Relaxed structures: BPO4

In BPO4, one B atom in 5 was replaced by Si, Ge or Cd. All runs used one cell of 30 atoms, in which the atoms and the lattice relaxed.

Si substituting for B in BPO4 (I-4), 1 in 5, spin-polarized, relaxed in r2SCAN (VASP):
{"group": "I-4", "cell": {"a": 10.216, "c": 6.584}, "sites": [["B", "8g", 0.0943, 0.8004, 0.7368], ["O", "8g", 0.0083, 0.8761, 0.8714], ["O", "8g", 0.0128, 0.7002, 0.6378], ["O", "8g", 0.0985, 0.621, 0.1359], ["O", "8g", 0.1132, 0.1543, 0.4138], ["O", "8g", 0.2013, 0.7353, 0.8453], ["P", "2a", 0, 0, 0], ["P", "8g", 0.1152, 0.2883, 0.5171], ["Si", "2c", 0, 0.5, 0.25]]}

Si substituting for B in BPO4 (I-4), 1 in 5, spin-polarized, relaxed in PBE (GPAW):
{"group": "I-4", "cell": {"a": 10.251, "c": 6.816}, "sites": [["B", "8g", 0.0998, 0.198, 0.2378], ["O", "8g", 0.0143, 0.1247, 0.3731], ["O", "8g", 0.0174, 0.2977, 0.1409], ["O", "8g", 0.0889, 0.3805, 0.6137], ["O", "8g", 0.109, 0.842, 0.9079], ["O", "8g", 0.2084, 0.2648, 0.3397], ["P", "2b", 0, 0, 0.5], ["P", "8g", 0.1129, 0.711, 0.0236], ["Si", "2d", 0, 0.5, 0.75]]}

Ge substituting for B in BPO4 (I-4), 1 in 5, spin-polarized, relaxed in r2SCAN (VASP):
{"group": "I-4", "cell": {"a": 10.065, "c": 6.83}, "sites": [["B", "8g", 0.103, 0.697, 0.4854], ["Ge", "2a", 0, 0, 0], ["O", "8g", 0.0179, 0.798, 0.392], ["O", "8g", 0.0198, 0.6229, 0.6233], ["O", "8g", 0.0876, 0.8691, 0.8457], ["O", "8g", 0.108, 0.3401, 0.1614], ["O", "8g", 0.2147, 0.7654, 0.5815], ["P", "2d", 0, 0.5, 0.75], ["P", "8g", 0.1141, 0.2115, 0.281]]}

Ge substituting for B in BPO4 (I-4), 1 in 5, spin-polarized, relaxed in PBE (GPAW):
{"group": "I-4", "cell": {"a": 10.25, "c": 6.886}, "sites": [["B", "8g", 0.1026, 0.8029, 0.7349], ["Ge", "2c", 0, 0.5, 0.25], ["O", "8g", 0.0175, 0.7032, 0.6432], ["O", "8g", 0.0207, 0.8769, 0.8731], ["O", "8g", 0.0887, 0.6304, 0.0969], ["O", "8g", 0.1095, 0.1584, 0.4128], ["O", "8g", 0.2134, 0.7353, 0.83], ["P", "2a", 0, 0, 0], ["P", "8g", 0.1146, 0.2879, 0.5314]]}

Cd substituting for B in BPO4 (I-4), 1 in 5, spin-polarized, relaxed in r2SCAN (VASP):
{"group": "I-4", "cell": {"a": 10.409, "c": 6.757}, "sites": [["B", "8g", 0.1102, 0.6747, 0.4854], ["Cd", "2a", 0, 0, 0], ["O", "8g", 0.0127, 0.2574, 0.4878], ["O", "8g", 0.0635, 0.3968, 0.8783], ["O", "8g", 0.0923, 0.1211, 0.2062], ["O", "8g", 0.1318, 0.3616, 0.2151], ["O", "8g", 0.2169, 0.7562, 0.5512], ["P", "2d", 0, 0.5, 0.75], ["P", "8g", 0.1187, 0.2354, 0.3318]]}

Cd substituting for B in BPO4 (I-4), 1 in 5, spin-polarized, relaxed in PBE (GPAW):
{"group": "I-4", "cell": {"a": 10.543, "c": 6.865}, "sites": [["B", "8g", 0.1101, 0.6771, 0.4847], ["Cd", "2a", 0, 0, 0], ["O", "8g", 0.0108, 0.2537, 0.482], ["O", "8g", 0.0673, 0.3983, 0.8775], ["O", "8g", 0.0961, 0.1167, 0.2028], ["O", "8g", 0.1305, 0.3599, 0.2113], ["O", "8g", 0.2167, 0.757, 0.5511], ["P", "2d", 0, 0.5, 0.75], ["P", "8g", 0.1183, 0.2325, 0.3271]]}
